Crystal record: W3Mo3Ni2 (P4mm)

The starting structure is that of Mo3Pt (Pm-3m), with Pt replaced by Ni and half of the Mo replaced by W in one ordered arrangement.

How was it computed?
The geometry is from r2SCAN (our DFT code, 500 eV cutoff) under symmetry constraints. Values from the hybrid HSE06 (our DFT code) and PBEsol (our DFT code) follow a separate relaxation.

Computing times, on virtual CPUs of a shared AMD EPYC server
Method | k-points | One run
r2SCAN (our DFT code) | 9×9×5 | 71 s on 1 CPU
r2SCAN (VASP) | 9×9×5 | not given
PBEsol (our DFT code) | 9×9×5 | 34 s on 1 CPU
MS-PBEl (VASP) | 9×9×5 | not given
r2SCAN+rVV10 (our DFT code) | 9×9×5 | 37 s on 1 CPU
HSE12+SOC (our DFT code) | 7×7×4 | 3.9 min on 12 CPUs
HSE06 (our DFT code) | 7×7×4 | 53 s on 4 CPUs
One run is the wall time to compute the 8-atom cell from scratch, at fixed geometry with those k-points, plus any analysis of its bands, orbitals and charges, which differs between methods.

The properties listed below are for a state with no moment on Ni. HSE06 tends to make a metal's bands too wide and its moments too large, so a GGA is often nearer to measurement. The density of states is a broadened average over interpolated bands, and can be 20% or more from the value at the Fermi level itself. The k-mesh alone can make changes of about 3% in the density of states, so its trend here is hardly resolved.

Where are the atoms?
data_W3Mo3Ni2
_symmetry_space_group_name_H-M 'P4mm'
_symmetry_Int_Tables_number 99
_cell_length_a 3.86
_cell_length_b 3.86
_cell_length_c 7.741
_cell_angle_alpha 90
_cell_angle_beta 90
_cell_angle_gamma 90
loop_
_atom_site_label
_atom_site_fract_x
_atom_site_fract_y
_atom_site_fract_z
Ni1 0 0 0.9979
Ni2 0 0 0.5027
Mo1 0 0.5 0.2504
Mo2 0.5 0.5 0.4977
W1 0.5 0.5 0.0019
W2 0 0.5 0.7495

What is known of its stability?
At 0 K, PBEsol finds no imaginary vibration at the zone centre. In r2SCAN it is unstable against its elements.

What does the calculation predict?
Formation energy (eV/atom): r2SCAN gives 0.189, HSE06 gives 0.287, PBEsol gives 0.131
Volume per atom (Å³): r2SCAN gives 14.42, HSE06 gives 14.27, PBEsol gives 14.20
Bulk modulus (GPa): HSE06 gives 280, PBEsol gives 279
Density of states at E_F (states/eV per atom): r2SCAN gives 0.76, HSE06 gives 0.63, PBEsol gives 0.81
Shear modulus (GPa): PBEsol gives 88

It has no band gap in r2SCAN, and the states at the Fermi level are mainly Mo d, W d and Ni d. It has none in HSE12+SOC or HSE06 either. The force field EAM disagrees on the shear modulus, giving 37 GPa.